Orthorhombic HoNiGa4 from first principles

The starting structure is Materials Project mp-30645.

Method
VASP relaxed the atoms and the lattice in PBE, with PBE PAW potentials (Ni_pv, Ga_d, Ho_3), a 520 eV cutoff, Gaussian smearing of 0.1 eV and 7×7×4 k-points along the computed cell's own vectors. The spins are collinear and spin–orbit coupling is left out, so no moment has an orbital part. An atom's moment is the part within a sphere round it, so the atoms' moments needn't add up to the cell's.

Computing times, on virtual CPUs of a shared Intel Xeon server
Method | k-points | Work | Runs | Total CPU time
PBE (VASP) | 7×7×4 | 1 cell of 12 atoms, relaxed | 6 | 6.5 h
A total includes any relaxation, mostly from another method's geometry, and further runs for band edges, spin states, other properties or references, whose cells and meshes can differ.

The 4f electrons of Ho are frozen in the core, as in Ho³⁺, so no computed moment includes theirs. By Hund's rules the free ion has 10 μB, from spin and orbit together, and a crystal's field can lower that. The PBE formation energy is against the pure elements, each relaxed by the same method, and has no fitted corrections. In a test on known compounds, such values lay typically 0.05 eV per atom from measured enthalpies, and over 0.18 in one case of ten. It doesn't show whether the crystal is stable against other compounds.

Structure
The crystal is orthorhombic (Cmcm). Its 12-atom cell in fractional coordinates:
a, b, c = 7.893, 7.893, 6.583 Å; α, β, γ = 90°, 90°, 149.89°
Ni 0.2241 0.7759 0.25
Ni 0.7759 0.2241 0.75
Ga 0.6851 0.3149 0.4488
Ga 0.9302 0.0698 0.75
Ga 0.5 0.5 0
Ga 0.3149 0.6851 0.5512
Ga 0.5 0.5 0.5
Ga 0.3149 0.6851 0.9488
Ga 0.6851 0.3149 0.0512
Ga 0.0698 0.9302 0.25
Ho 0.1202 0.8798 0.75
Ho 0.8798 0.1202 0.25

Spin moments in μB, without the 4f electrons of Ho, in the same order of atoms:
PBE: 0.00 0.00 0.00 0.00 0.00 0.00 0.00 0.00 0.00 0.00 0.00 0.00

Results
Property | Method and value
Net spin moment of the 12-atom cell, without the 4f electrons of Ho | PBE gives 0.00 μB
Formation energy | PBE gives −0.525 eV/atom
Volume | PBE gives 17.14 Å³ per atom

In PBE the state given has no atom with a moment of 0.1 μB or more, and no gap or one of under 0.1 eV. Its spins started with sizes of 1.5 μB on Ni. The crystal was first relaxed from a start with parallel spins, and two other patterns of signs were then tried at that geometry. Both ended with much the same moments as the first. An order that wasn't tried may lie lower. The relaxation kept the symmetry of the atoms and their starting spins. Any distortions of under 0.02 Å were then averaged out.

Experiment
The measured lattice constant a is 4.053 Å (Crystallography Open Database entry 1523100, 1981), while PBE gives 4.100 Å. The measured lattice constant b is 15.16 Å (Crystallography Open Database entry 1523100, 1981), while PBE gives 15.243 Å. The measured lattice constant c is 6.545 Å (Crystallography Open Database entry 1523100, 1981), while PBE gives 6.583 Å.